Relaxed structures: HfO2

The amount of N in HfO2 was varied, by putting it in place of one O atom (4-fold site) in cells of 24 and 12 atoms. In each cell the atoms and the lattice relaxed.

N substituting for O (4-fold site) in HfO2 (P21/c), 6.25% N, spin-polarized, relaxed in r2SCAN (VASP):
24
Lattice="4.214 -0.0077 5.234 -5.0923 5.1956 -0.005 -5.0696 -5.1735 -0.0078" pbc="T T T"
O -7.368 1.407 0.101
O -2.284 1.355 0.124
O -5.624 -0.867 0.799
O -0.501 -0.836 0.83
Hf -8.903 0.231 1.089
Hf -3.883 0.228 1.077
Hf -1.645 -2.356 1.514
Hf -1.634 2.769 1.574
O -5.017 -3.454 1.808
O -5.036 1.735 1.806
O -3.226 -1.252 2.458
O -3.204 3.923 2.498
O -2.702 -3.939 2.73
O -2.744 1.256 2.721
O -0.92 -1.725 3.424
O -0.919 3.441 3.451
Hf -4.263 -2.845 3.702
Hf -4.298 2.394 3.702
Hf -2.098 -0.214 4.098
Hf 3.011 -0.233 4.152
O -5.442 0.872 4.42
O -0.375 0.858 4.438
N -3.72 -1.265 5.04
O 1.42 -1.309 5.1

N substituting for O (4-fold site) in HfO2 (P21/c), 12.5% N, spin-polarized, relaxed in r2SCAN (VASP):
12
Lattice="5.1003 -0.0247 0.0216 -0.0251 5.1841 0.0091 -0.8552 0.0134 5.2711" pbc="T T T"
O 2.796 1.413 0.15
O 4.531 4.294 0.839
Hf 1.24 0.202 1.111
Hf 3.482 2.757 1.61
O 0.037 1.689 1.871
O 1.882 3.892 2.477
O 2.365 1.221 2.78
O 4.188 3.442 3.482
Hf 0.812 2.344 3.752
Hf 3.02 4.945 4.167
O -0.364 0.886 4.513
N 1.331 3.953 5.058
